V3Re4 (R-3)

V3Re4 was modelled from V3Mo4 (R-3) by replacing Mo by Re.

Method
We optimised the atoms and lattice with plane-wave r2SCAN in VASP, keeping the symmetry. For comparison we relaxed it with PBEsol (VASP) and the machine-learned potential PET-OMAD-S.

Computing times, on virtual CPUs of a shared Intel Xeon server
Method | k-points | One run
r2SCAN (VASP) | 7×7×7 | not given
r2SCAN (GPAW) | 7×7×7 | 16 min on 8 CPUs
PBEsol (VASP) | 7×7×7 | not given
OFR2 (VASP) | 7×7×7 | not given
PET-OMAD-S | n/a | under 1 s on 1 CPU
One run is the wall time to compute the 14-atom cell from scratch, at fixed geometry with those k-points, plus any analysis of its bands, orbitals and charges, which differs between methods.

The density of states is a broadened average over interpolated bands, and can be 20% or more from the value at the Fermi level itself.

Properties
Property | Method and value
Formation energy (eV/atom) | r2SCAN gives −0.368, PBEsol gives −0.280, PET-OMAD-S gives −0.286
Volume per atom (Å³) | r2SCAN gives 13.98, PBEsol gives 13.76, PET-OMAD-S gives 13.74
Bulk modulus (GPa) | PET-OMAD-S gives 288
Density of states within 0.4 eV of E_F (states/eV per atom) | r2SCAN gives 0.63, PBEsol gives 0.69

It has no band gap in r2SCAN, and the states at the Fermi level are mainly V d and Re d.

Stability
At 0 K, PET-OMAD-S finds no imaginary vibration at the zone centre.

Structure
data_V3Re4
_symmetry_space_group_name_H-M 'R-3'
_symmetry_Int_Tables_number 148
_cell_length_a 11.357
_cell_length_b 11.357
_cell_length_c 5.254
_cell_angle_alpha 90
_cell_angle_beta 90
_cell_angle_gamma 120
loop_
_atom_site_label
_atom_site_fract_x
_atom_site_fract_y
_atom_site_fract_z
V1 0.1904 0.2384 0.167
Re1 0 0 0
Re2 0 0 0.5
Re3 0.24 0.048 0.3317